Computed properties of NbMoNi6 (P-6m2)

NbMoNi6 was derived from NbMoCo6 (P-6m2; itself made from TaMoCo6 by substitution) by replacing Co by Ni.

Structure relaxed by PBE in the program GPAW. Relaxed separately: the machine-learned potential MACE-MPA-0 and LDA (VASP).

Computing times, on virtual CPUs of a shared server
Method | k-points | One run
PBE (GPAW) | 8×8×8 | 2.4 min on 8 CPUs
LDA (VASP) | 8×8×8 | not given
r2SCAN (VASP) | 8×8×8 | not given
MACE-MPA-0 | n/a | under 1 s on 1 CPU
One run is the wall time to compute the 8-atom cell from scratch, at fixed geometry with those k-points, plus any analysis of its bands, orbitals and charges, which differs between methods.

The density of states is a broadened average over interpolated bands, and can be 20% or more from the value at the Fermi level itself. The properties listed below are for a state with no moment on Ni.

Method | Formation energy (eV/atom) | Volume per atom (Å³) | Bulk modulus (GPa) | Density of states at E_F (states/eV per atom)
PBE | −0.181 | 12.14 | n/a | 0.72
MACE-MPA-0 | −0.164 | 12.18 | 217 | n/a
LDA | −0.213 | 11.38 | n/a | 0.66

It has no band gap in PBE, and the states at the Fermi level are mainly Ni d and Mo d.

At 0 K, MACE-MPA-0 finds no imaginary vibration in a supercell of 64 atoms.

data_NbMoNi6
_symmetry_space_group_name_H-M 'P-6m2'
_symmetry_Int_Tables_number 187
_cell_length_a 5.108
_cell_length_b 5.108
_cell_length_c 4.297
_cell_angle_alpha 90
_cell_angle_beta 90
_cell_angle_gamma 120
loop_
_atom_site_label
_atom_site_fract_x
_atom_site_fract_y
_atom_site_fract_z
Ni1 0.1705 0.3409 0
Ni2 0.5005 0.0009 0.5
Nb1 0 0 0.5
Mo1 0.6667 0.3333 0